Relaxed structures: ScGaO3

The amount of Sn in ScGaO3 was varied, by putting it in place of one Sc atom in cells of 40 and 20 atoms. In each cell the atoms and the lattice relaxed.

Sn substituting for Sc in ScGaO3 (R3c), 12.5% Sn, relaxed in PBEsol:
{"group": "R3", "cell": {"a": 10.389, "c": 13.762}, "sites": [["Ga", "3a", 0, 0, 0.3562], ["Ga", "3a", 0, 0, 0.8571], ["Ga", "9b", 0.0031, 0.4999, 0.8543], ["Ga", "9b", 0.1682, 0.8308, 0.6885], ["O", "9b", 0.0105, 0.8109, 0.585], ["O", "9b", 0.0107, 0.3562, 0.2507], ["O", "9b", 0.0111, 0.8568, 0.2516], ["O", "9b", 0.0119, 0.1887, 0.0845], ["O", "9b", 0.012, 0.6909, 0.0845], ["O", "9b", 0.0139, 0.1579, 0.7512], ["O", "9b", 0.1764, 0.1549, 0.9178], ["O", "9b", 0.1773, 0.489, 0.085], ["Sc", "3a", 0, 0, 0.1427], ["Sc", "9b", 0.166, 0.8318, 0.4744], ["Sc", "9b", 0.1668, 0.8324, 0.9747], ["Sn", "3a", 0, 0, 0.6372]]}

Sn substituting for Sc in ScGaO3 (R3c), 25% Sn, spin-polarized, relaxed in PBEsol:
20
Lattice="-2.611 4.5224 0 2.611 4.5224 0 -2.611 1.5075 -9.1609" pbc="T T T"
Ga -2.611 4.522 -8.843
O -1.564 3.127 -7.973
O -1.926 6.127 -7.973
O -1.732 8.836 -7.973
Sc 0 6.03 -7.197
Ga -2.611 7.537 -6.554
O -0.69 4.624 -5.701
O -3.659 6.135 -5.701
O -0.872 7.331 -5.701
Sc -2.611 4.522 -4.937
Ga 0 6.03 -4.276
O -1.926 3.113 -3.429
O 1.048 4.634 -3.429
O -1.733 5.82 -3.429
Sc 0 3.015 -2.672
Ga -2.611 4.522 -2.023
O -0.558 1.609 -1.121
O -0.939 4.202 -1.121
O -1.114 7.757 -1.121
Sn 0 6.03 -0.435
